Relaxed structures: Mg2Fe3P

In Mg2Fe3P, one Fe atom in 12 was replaced by Zn or Ru. All runs used one cell of 24 atoms, in which the atoms and the lattice relaxed.

Mg2Fe3P (R-3m), spin-polarized, not the ground state, relaxed in r2SCAN:
{"group": "R-3m", "cell": {"a": 4.959, "c": 11.363}, "sites": [["Fe", "9d", 0, 0.5, 0.5], ["Mg", "6c", 0, 0, 0.3757], ["P", "3a", 0, 0, 0]]}

Mg2Fe3P (R-3m), spin-polarized, not the ground state, relaxed in r2SCAN+rVV10:
{"group": "R-3m", "cell": {"a": 4.944, "c": 11.331}, "sites": [["Fe", "9d", 0, 0.5, 0.5], ["Mg", "6c", 0, 0, 0.3758], ["P", "3a", 0, 0, 0]]}

Mg2Fe3P (R-3m), spin-polarized, not the ground state, relaxed in HSE06 (doubtful):
{"group": "R-3m", "cell": {"a": 5.069, "c": 11.805}, "sites": [["Fe", "9d", 0, 0.5, 0.5], ["Mg", "6c", 0, 0, 0.3723], ["P", "3a", 0, 0, 0]]}

Mg2Fe3P (R-3m), spin-polarized, not the ground state, relaxed in HISS (doubtful):
{"group": "R-3m", "cell": {"a": 5.166, "c": 11.801}, "sites": [["Fe", "9d", 0, 0.5, 0.5], ["Mg", "6c", 0, 0, 0.3723], ["P", "3a", 0, 0, 0]]}

Zn substituting for Fe in Mg2Fe3P (R-3m), 1 in 12, spin-polarized, not the ground state, relaxed in r2SCAN:
{"group": "C2/m", "cell": {"a": 9.751, "b": 9.894, "c": 6.88, "beta": 94.21}, "sites": [["Fe", "2a", 0, 0, 0], ["Fe", "4f", 0.25, 0.25, 0.5], ["Fe", "8j", 0.1273, 0.1252, 0.7531], ["Fe", "8j", 0.1279, 0.3736, 0.7491], ["Mg", "4i", 0.1232, 0, 0.3796], ["Mg", "4i", 0.125, 0.5, 0.3811], ["Mg", "8j", 0.1241, 0.2482, 0.1267], ["P", "4h", 0, 0.2518, 0.5], ["P", "4i", 0.2313, 0, 0.0176], ["Zn", "2b", 0, 0.5, 0]]}

Zn substituting for Fe in Mg2Fe3P (R-3m), 1 in 12, spin-polarized, not the ground state, relaxed in PBEsol:
{"group": "C2/m", "cell": {"a": 9.508, "b": 9.784, "c": 6.699, "beta": 94.82}, "sites": [["Fe", "2a", 0, 0, 0], ["Fe", "4f", 0.25, 0.25, 0.5], ["Fe", "8j", 0.1271, 0.1252, 0.7511], ["Fe", "8j", 0.1284, 0.3748, 0.748], ["Mg", "4i", 0.1232, 0, 0.3796], ["Mg", "4i", 0.1263, 0.5, 0.382], ["Mg", "8j", 0.1243, 0.2482, 0.1242], ["P", "4h", 0, 0.2502, 0.5], ["P", "4i", 0.234, 0, 0.0152], ["Zn", "2b", 0, 0.5, 0]]}

Zn substituting for Fe in Mg2Fe3P (R-3m), 1 in 12, spin-polarized, not the ground state, relaxed in r2SCAN+rVV10:
{"group": "C2/m", "cell": {"a": 9.714, "b": 9.86, "c": 6.853, "beta": 94.13}, "sites": [["Fe", "2a", 0, 0, 0], ["Fe", "4f", 0.25, 0.25, 0.5], ["Fe", "8j", 0.1271, 0.1253, 0.7528], ["Fe", "8j", 0.1277, 0.3737, 0.749], ["Mg", "4i", 0.1233, 0, 0.3795], ["Mg", "4i", 0.1252, 0.5, 0.381], ["Mg", "8j", 0.1241, 0.2484, 0.1263], ["P", "4h", 0, 0.2518, 0.5], ["P", "4i", 0.2317, 0, 0.0172], ["Zn", "2b", 0, 0.5, 0]]}

Zn substituting for Fe in Mg2Fe3P (R-3m), 1 in 12, spin-polarized, not the ground state, relaxed in HSE06 (doubtful):
{"group": "C2/m", "cell": {"a": 10.068, "b": 10.245, "c": 7.022, "beta": 93.46}, "sites": [["Fe", "2a", 0, 0, 0], ["Fe", "4f", 0.25, 0.25, 0.5], ["Fe", "8j", 0.1273, 0.374, 0.7492], ["Fe", "8j", 0.1286, 0.1219, 0.7527], ["Mg", "4i", 0.1228, 0, 0.3762], ["Mg", "4i", 0.1233, 0.5, 0.3744], ["Mg", "8j", 0.1247, 0.2489, 0.1296], ["P", "4h", 0, 0.2361, 0.5], ["P", "4i", 0.2276, 0, 0.0127], ["Zn", "2b", 0, 0.5, 0]]}

Zn substituting for Fe in Mg2Fe3P (R-3m), 1 in 12, spin-polarized, not the ground state, relaxed in HISS (doubtful):
{"group": "C2/m", "cell": {"a": 10.036, "b": 10.309, "c": 7.156, "beta": 92.78}, "sites": [["Fe", "2a", 0, 0, 0], ["Fe", "4f", 0.25, 0.25, 0.5], ["Fe", "8j", 0.1225, 0.3745, 0.75], ["Fe", "8j", 0.1269, 0.1246, 0.7498], ["Mg", "4i", 0.1201, 0.5, 0.3822], ["Mg", "4i", 0.1237, 0, 0.3759], ["Mg", "8j", 0.1309, 0.2489, 0.126], ["P", "4h", 0, 0.2305, 0.5], ["P", "4i", 0.2272, 0, 0.0038], ["Zn", "2b", 0, 0.5, 0]]}

Ru substituting for Fe in Mg2Fe3P (R-3m), 1 in 12, spin-polarized, not the ground state, relaxed in r2SCAN:
{"group": "C2/m", "cell": {"a": 9.546, "b": 9.923, "c": 6.93, "beta": 94.39}, "sites": [["Fe", "2a", 0, 0, 0], ["Fe", "4f", 0.25, 0.25, 0.5], ["Fe", "8j", 0.1248, 0.1244, 0.7513], ["Fe", "8j", 0.1284, 0.3735, 0.7433], ["Mg", "4i", 0.1251, 0, 0.3768], ["Mg", "4i", 0.1264, 0.5, 0.3735], ["Mg", "8j", 0.1234, 0.2514, 0.1245], ["P", "4h", 0, 0.2474, 0.5], ["P", "4i", 0.2471, 0, 0.0018], ["Ru", "2b", 0, 0.5, 0]]}

Ru substituting for Fe in Mg2Fe3P (R-3m), 1 in 12, spin-polarized, not the ground state, relaxed in PBEsol:
{"group": "C2/m", "cell": {"a": 9.374, "b": 9.781, "c": 6.806, "beta": 94.88}, "sites": [["Fe", "2a", 0, 0, 0], ["Fe", "4f", 0.25, 0.25, 0.5], ["Fe", "8j", 0.125, 0.1246, 0.75], ["Fe", "8j", 0.1283, 0.3729, 0.7437], ["Mg", "4i", 0.1254, 0, 0.3772], ["Mg", "4i", 0.1269, 0.5, 0.3764], ["Mg", "8j", 0.1234, 0.2501, 0.1244], ["P", "4h", 0, 0.249, 0.5], ["P", "4i", 0.2452, 0, 0.0042], ["Ru", "2b", 0, 0.5, 0]]}

Ru substituting for Fe in Mg2Fe3P (R-3m), 1 in 12, spin-polarized, not the ground state, relaxed in r2SCAN+rVV10:
{"group": "C2/m", "cell": {"a": 9.523, "b": 9.891, "c": 6.91, "beta": 94.38}, "sites": [["Fe", "2a", 0, 0, 0], ["Fe", "4f", 0.25, 0.25, 0.5], ["Fe", "8j", 0.1249, 0.1244, 0.7513], ["Fe", "8j", 0.1284, 0.3735, 0.7434], ["Mg", "4i", 0.1251, 0, 0.3769], ["Mg", "4i", 0.1265, 0.5, 0.3738], ["Mg", "8j", 0.1234, 0.2513, 0.1245], ["P", "4h", 0, 0.2475, 0.5], ["P", "4i", 0.2469, 0, 0.0021], ["Ru", "2b", 0, 0.5, 0]]}

Ru substituting for Fe in Mg2Fe3P (R-3m), 1 in 12, spin-polarized, not the ground state, relaxed in HSE06 (doubtful):
{"group": "C2/m", "cell": {"a": 9.712, "b": 10.166, "c": 7.171, "beta": 94.47}, "sites": [["Fe", "2a", 0, 0, 0], ["Fe", "4f", 0.25, 0.25, 0.5], ["Fe", "8j", 0.1251, 0.1233, 0.7492], ["Fe", "8j", 0.1274, 0.3742, 0.745], ["Mg", "4i", 0.12, 0.5, 0.3721], ["Mg", "4i", 0.1248, 0, 0.378], ["Mg", "8j", 0.1251, 0.2538, 0.121], ["P", "4h", 0, 0.2456, 0.5], ["P", "4i", 0.2464, 0.5, 0.0095], ["Ru", "2b", 0, 0.5, 0]]}

Ru substituting for Fe in Mg2Fe3P (R-3m), 1 in 12, spin-polarized, not the ground state, relaxed in HISS (doubtful):
{"group": "C2/m", "cell": {"a": 9.836, "b": 10.201, "c": 7.194, "beta": 95.02}, "sites": [["Fe", "2a", 0, 0, 0], ["Fe", "4f", 0.25, 0.25, 0.5], ["Fe", "8j", 0.1248, 0.1238, 0.7484], ["Fe", "8j", 0.1268, 0.375, 0.746], ["Mg", "4i", 0.1195, 0.5, 0.3714], ["Mg", "4i", 0.1232, 0, 0.3746], ["Mg", "8j", 0.1255, 0.2578, 0.1196], ["P", "4h", 0, 0.2417, 0.5], ["P", "4i", 0.244, 0.5, 0.0117], ["Ru", "2b", 0, 0.5, 0]]}
